Relaxed structures: Hf3Si2

In Hf3Si2, one Si atom in 12 was replaced by Mo or Pd. All runs used one cell of 30 atoms, in which the atoms and the lattice relaxed.

Mo substituting for Si in Hf3Si2 (P4/mbm), 1 in 12, relaxed in r2SCAN:
{"group": "Amm2", "cell": {"a": 10.972, "b": 9.931, "c": 10.006}, "sites": [["Hf", "2b", 0.5, 0, 0.3278], ["Hf", "2b", 0.5, 0, 0.6729], ["Hf", "4c", 0.1672, 0, 0.6697], ["Hf", "4c", 0.1693, 0, 0.3283], ["Hf", "4d", 0, 0.2477, 0.7471], ["Hf", "4e", 0.5, 0.1726, 0.9995], ["Hf", "8f", 0.1686, 0.1734, 0.0026], ["Hf", "8f", 0.3368, 0.2495, 0.2495], ["Mo", "2a", 0, 0, 0.8782], ["Si", "2a", 0, 0, 0.1324], ["Si", "4c", 0.3327, 0, 0.8754], ["Si", "4c", 0.3353, 0, 0.1246], ["Si", "4d", 0, 0.123, 0.4957], ["Si", "8f", 0.3352, 0.1244, 0.4999]]}

Mo substituting for Si in Hf3Si2 (P4/mbm), 1 in 12, relaxed in PBEsol:
{"group": "Amm2", "cell": {"a": 10.873, "b": 9.874, "c": 9.95}, "sites": [["Hf", "2b", 0.5, 0, 0.3271], ["Hf", "2b", 0.5, 0, 0.6736], ["Hf", "4c", 0.1681, 0, 0.6701], ["Hf", "4c", 0.1691, 0, 0.3281], ["Hf", "4d", 0, 0.2473, 0.7472], ["Hf", "4e", 0.5, 0.1729, 0.9997], ["Hf", "8f", 0.1684, 0.1733, 0.0026], ["Hf", "8f", 0.3362, 0.2496, 0.2495], ["Mo", "2a", 0, 0, 0.8774], ["Si", "2a", 0, 0, 0.132], ["Si", "4c", 0.333, 0, 0.8755], ["Si", "4c", 0.3352, 0, 0.1248], ["Si", "4d", 0, 0.1232, 0.496], ["Si", "8f", 0.3353, 0.1245, 0.4997]]}

Mo substituting for Si in Hf3Si2 (P4/mbm), 1 in 12, relaxed in HSE06:
{"group": "Amm2", "cell": {"a": 11.001, "b": 9.949, "c": 10.024}, "sites": [["Hf", "2b", 0.5, 0, 0.3287], ["Hf", "2b", 0.5, 0, 0.6719], ["Hf", "4c", 0.1659, 0, 0.67], ["Hf", "4c", 0.1697, 0, 0.3283], ["Hf", "4d", 0, 0.2475, 0.747], ["Hf", "4e", 0.5, 0.1725, 0.9995], ["Hf", "8f", 0.1687, 0.1729, 0.0023], ["Hf", "8f", 0.3379, 0.2494, 0.2495], ["Mo", "2a", 0, 0, 0.8802], ["Si", "2a", 0, 0, 0.133], ["Si", "4c", 0.3326, 0, 0.8745], ["Si", "4c", 0.3356, 0, 0.125], ["Si", "4d", 0, 0.1231, 0.4951], ["Si", "8f", 0.335, 0.1248, 0.5]]}

Mo substituting for Si in Hf3Si2 (P4/mbm), 1 in 12, relaxed in HISS:
{"group": "Amm2", "cell": {"a": 10.97, "b": 9.927, "c": 10.001}, "sites": [["Hf", "2b", 0.5, 0, 0.3287], ["Hf", "2b", 0.5, 0, 0.6723], ["Hf", "4c", 0.1658, 0, 0.6692], ["Hf", "4c", 0.1697, 0, 0.3284], ["Hf", "4d", 0, 0.2478, 0.7471], ["Hf", "4e", 0.5, 0.172, 0.9994], ["Hf", "8f", 0.1686, 0.1736, 0.0027], ["Hf", "8f", 0.3381, 0.2494, 0.2494], ["Mo", "2a", 0, 0, 0.8799], ["Si", "2a", 0, 0, 0.1328], ["Si", "4c", 0.3317, 0, 0.8748], ["Si", "4c", 0.3355, 0, 0.1248], ["Si", "4d", 0, 0.1229, 0.495], ["Si", "8f", 0.3353, 0.1246, 0.5]]}

Pd substituting for Si in Hf3Si2 (P4/mbm), 1 in 12, relaxed in r2SCAN:
{"group": "Amm2", "cell": {"a": 10.991, "b": 9.931, "c": 9.941}, "sites": [["Hf", "2b", 0.5, 0, 0.326], ["Hf", "2b", 0.5, 0, 0.6747], ["Hf", "4c", 0.1678, 0, 0.3259], ["Hf", "4c", 0.1691, 0, 0.6686], ["Hf", "4d", 0, 0.2485, 0.7495], ["Hf", "4e", 0.5, 0.1722, 0], ["Hf", "8f", 0.1693, 0.1766, 0.0038], ["Hf", "8f", 0.3351, 0.25, 0.7496], ["Pd", "2a", 0, 0, 0.8758], ["Si", "2a", 0, 0, 0.1255], ["Si", "4c", 0.3314, 0, 0.8767], ["Si", "4c", 0.3335, 0, 0.1237], ["Si", "4d", 0, 0.1236, 0.4987], ["Si", "8f", 0.3356, 0.1235, 0.4996]]}

Pd substituting for Si in Hf3Si2 (P4/mbm), 1 in 12, relaxed in PBEsol:
{"group": "Amm2", "cell": {"a": 10.886, "b": 9.879, "c": 9.887}, "sites": [["Hf", "2b", 0.5, 0, 0.3253], ["Hf", "2b", 0.5, 0, 0.6754], ["Hf", "4c", 0.1676, 0, 0.3255], ["Hf", "4c", 0.1693, 0, 0.6694], ["Hf", "4d", 0, 0.2482, 0.7495], ["Hf", "4e", 0.5, 0.1726, 0], ["Hf", "8f", 0.1693, 0.1768, 0.0037], ["Hf", "8f", 0.3346, 0.2499, 0.7496], ["Pd", "2a", 0, 0, 0.8758], ["Si", "2a", 0, 0, 0.1252], ["Si", "4c", 0.3315, 0, 0.8768], ["Si", "4c", 0.3335, 0, 0.1239], ["Si", "4d", 0, 0.1236, 0.4986], ["Si", "8f", 0.3357, 0.1234, 0.4994]]}

Pd substituting for Si in Hf3Si2 (P4/mbm), 1 in 12, relaxed in HSE06:
{"group": "Amm2", "cell": {"a": 11.02, "b": 9.95, "c": 9.959}, "sites": [["Hf", "2b", 0.5, 0, 0.3269], ["Hf", "2b", 0.5, 0, 0.674], ["Hf", "4c", 0.168, 0, 0.3262], ["Hf", "4c", 0.1688, 0, 0.6676], ["Hf", "4d", 0, 0.2483, 0.7494], ["Hf", "4e", 0.5, 0.1717, 0.9999], ["Hf", "8f", 0.1695, 0.1763, 0.0041], ["Hf", "8f", 0.3361, 0.25, 0.2496], ["Pd", "2a", 0, 0, 0.8758], ["Si", "2a", 0, 0, 0.1257], ["Si", "4c", 0.3309, 0, 0.8762], ["Si", "4c", 0.3336, 0, 0.1241], ["Si", "4d", 0, 0.124, 0.4987], ["Si", "8f", 0.3356, 0.1239, 0.4997]]}

Pd substituting for Si in Hf3Si2 (P4/mbm), 1 in 12, relaxed in HISS:
{"group": "Amm2", "cell": {"a": 11.002, "b": 9.923, "c": 9.934}, "sites": [["Hf", "2b", 0.5, 0, 0.327], ["Hf", "2b", 0.5, 0, 0.674], ["Hf", "4c", 0.1681, 0, 0.3265], ["Hf", "4c", 0.1687, 0, 0.6671], ["Hf", "4d", 0, 0.2485, 0.7493], ["Hf", "4e", 0.5, 0.1714, 0.9999], ["Hf", "8f", 0.1696, 0.1765, 0.0041], ["Hf", "8f", 0.3364, 0.25, 0.2496], ["Pd", "2a", 0, 0, 0.8764], ["Si", "2a", 0, 0, 0.1259], ["Si", "4c", 0.3306, 0, 0.8762], ["Si", "4c", 0.3336, 0, 0.1239], ["Si", "4d", 0, 0.124, 0.4988], ["Si", "8f", 0.3358, 0.1239, 0.4997]]}
